Relaxed structures: HMnCl3

Sheets with different numbers of layers were taken from layered HMnCl3, stacked as in the bulk. Each sheet stands free in vacuum, and its atoms and in-plane lattice relaxed.

A sheet of HMnCl3 (P-1), 1 layer, spin-polarized, not the ground state, relaxed in r2SCAN+rVV10:
10
Lattice="3.6483 -0.0066 0 -1.2709 8.9278 0 0 0 16.2426" pbc="T T F"
Cl -0.246 8.601 5.885
H 0.364 7.569 6.438
Cl 2.917 2.621 6.673
Cl 1.114 5.781 7.182
Mn 1.08 1.366 7.928
Mn 2.937 4.557 8.315
Cl 2.902 0.142 9.06
Cl 1.1 3.302 9.569
H 2.382 7.282 9.804
Cl -0.656 6.256 10.357

A sheet of HMnCl3 (P-1), 1 layer, spin-polarized, not the ground state, relaxed in rVV10:
10
Lattice="3.6751 -0.0029 0 -1.2711 8.9911 0 0 0 16.2426" pbc="T T F"
Cl -0.234 8.67 5.839
H 0.372 7.624 6.39
Cl 2.941 2.64 6.66
Cl 1.12 5.827 7.178
Mn 1.092 1.371 7.933
Mn 2.96 4.598 8.309
Cl 2.932 0.143 9.065
Cl 1.111 3.33 9.582
H 2.409 7.337 9.853
Cl -0.66 6.294 10.403

A sheet of HMnCl3 (P-1), 2 layers, spin-polarized, not the ground state, relaxed in r2SCAN+rVV10:
20
Lattice="3.6491 -0.0148 0 -1.296 9.0501 0 0 0 22.3116" pbc="T T F"
Cl -0.127 8.956 5.747
H 0.529 7.913 6.225
Cl 3.103 2.848 6.39
Cl 1.311 6.046 6.7
Mn 1.262 1.675 7.725
Mn -0.523 4.895 7.897
Cl 3.077 0.514 8.928
Cl 1.289 3.702 9.239
H -1.092 7.735 9.35
Cl -0.409 6.696 9.808
Cl 1.113 5.32 12.503
H 1.796 4.281 12.962
Cl -0.585 8.314 13.072
Cl 2.572 2.437 13.383
Mn 1.227 7.121 14.415
Mn 0.738 1.291 14.586
Cl -0.607 5.97 15.612
Cl 2.546 0.103 15.922
H 0.174 4.103 16.087
Cl 0.831 3.06 16.564

A sheet of HMnCl3 (P-1), 2 layers, spin-polarized, not the ground state, relaxed in rVV10:
20
Lattice="3.6749 -0.0139 0 -1.3025 9.1483 0 0 0 22.3116" pbc="T T F"
Cl -0.154 9.058 5.796
H 0.518 8.003 6.245
Cl 3.108 2.862 6.431
Cl 1.301 6.097 6.688
Mn 1.254 1.7 7.811
Mn -0.546 4.957 7.901
Cl 3.082 0.555 9.035
Cl 1.281 3.773 9.288
H -1.113 7.834 9.404
Cl -0.411 6.785 9.832
Cl 1.123 5.362 12.48
H 1.825 4.313 12.908
Cl -0.569 8.374 13.024
Cl 2.607 2.429 13.277
Mn 1.258 7.19 14.411
Mn 0.76 1.298 14.501
Cl -0.589 6.05 15.624
Cl 2.581 0.123 15.88
H 0.194 4.144 16.067
Cl 0.866 3.089 16.516
